Relaxed structures: BeZnSeTe

Hydrostatic pressure was applied to BeZnSeTe. The atoms and the lattice relaxed at each pressure.

BeZnSeTe (P3m1), relaxed in r2SCAN (VASP):
{"group": "P3m1", "cell": {"a": 3.994, "c": 6.572}, "sites": [["Be", "1a", 0, 0, 0.5168], ["Se", "1a", 0, 0, 0.8571], ["Te", "1c", "2/3", "1/3", 0.3883], ["Zn", "1c", "2/3", "1/3", 0.9879]]}

BeZnSeTe (P3m1), at 0.5 GPa, relaxed in r2SCAN (VASP):
{"group": "P3m1", "cell": {"a": 3.983, "c": 6.556}, "sites": [["Be", "1a", 0, 0, 0.5167], ["Se", "1a", 0, 0, 0.857], ["Te", "1c", "2/3", "1/3", 0.3882], ["Zn", "1c", "2/3", "1/3", 0.988]]}

BeZnSeTe (P3m1), at 0.5 GPa, relaxed in PBEsol (VASP):
{"group": "P3m1", "cell": {"a": 3.955, "c": 6.511}, "sites": [["Be", "1a", 0, 0, 0.5159], ["Se", "1a", 0, 0, 0.8568], ["Te", "1c", "2/3", "1/3", 0.3889], ["Zn", "1c", "2/3", "1/3", 0.9885]]}

BeZnSeTe (P3m1), at 0.5 GPa, relaxed in LDA (GPAW):
{"group": "P3m1", "cell": {"a": 3.905, "c": 6.432}, "sites": [["Be", "1a", 0, 0, 0.5156], ["Se", "1a", 0, 0, 0.8577], ["Te", "1c", "2/3", "1/3", 0.3879], ["Zn", "1c", "2/3", "1/3", 0.9888]]}

BeZnSeTe (P3m1), at 1 GPa, relaxed in r2SCAN (VASP):
{"group": "P3m1", "cell": {"a": 3.973, "c": 6.541}, "sites": [["Be", "1a", 0, 0, 0.5167], ["Se", "1a", 0, 0, 0.857], ["Te", "1c", "2/3", "1/3", 0.3882], ["Zn", "1c", "2/3", "1/3", 0.9881]]}

BeZnSeTe (P3m1), at 1 GPa, relaxed in PBEsol (VASP):
{"group": "P3m1", "cell": {"a": 3.945, "c": 6.496}, "sites": [["Be", "1a", 0, 0, 0.5158], ["Se", "1a", 0, 0, 0.8567], ["Te", "1c", "2/3", "1/3", 0.3888], ["Zn", "1c", "2/3", "1/3", 0.9886]]}

BeZnSeTe (P3m1), at 1 GPa, relaxed in LDA (GPAW):
{"group": "P3m1", "cell": {"a": 3.895, "c": 6.419}, "sites": [["Be", "1a", 0, 0, 0.5155], ["Se", "1a", 0, 0, 0.8577], ["Te", "1c", "2/3", "1/3", 0.3879], ["Zn", "1c", "2/3", "1/3", 0.9889]]}

BeZnSeTe (P3m1), at 1.5 GPa, relaxed in r2SCAN (VASP):
{"group": "P3m1", "cell": {"a": 3.963, "c": 6.526}, "sites": [["Be", "1a", 0, 0, 0.5166], ["Se", "1a", 0, 0, 0.8569], ["Te", "1c", "2/3", "1/3", 0.3882], ["Zn", "1c", "2/3", "1/3", 0.9882]]}

BeZnSeTe (P3m1), at 1.5 GPa, relaxed in PBEsol (VASP):
{"group": "P3m1", "cell": {"a": 3.934, "c": 6.482}, "sites": [["Be", "1a", 0, 0, 0.5158], ["Se", "1a", 0, 0, 0.8566], ["Te", "1c", "2/3", "1/3", 0.3888], ["Zn", "1c", "2/3", "1/3", 0.9888]]}

BeZnSeTe (P3m1), at 1.5 GPa, relaxed in LDA (GPAW):
{"group": "P3m1", "cell": {"a": 3.885, "c": 6.406}, "sites": [["Be", "1a", 0, 0, 0.5155], ["Se", "1a", 0, 0, 0.8576], ["Te", "1c", "2/3", "1/3", 0.3879], ["Zn", "1c", "2/3", "1/3", 0.989]]}
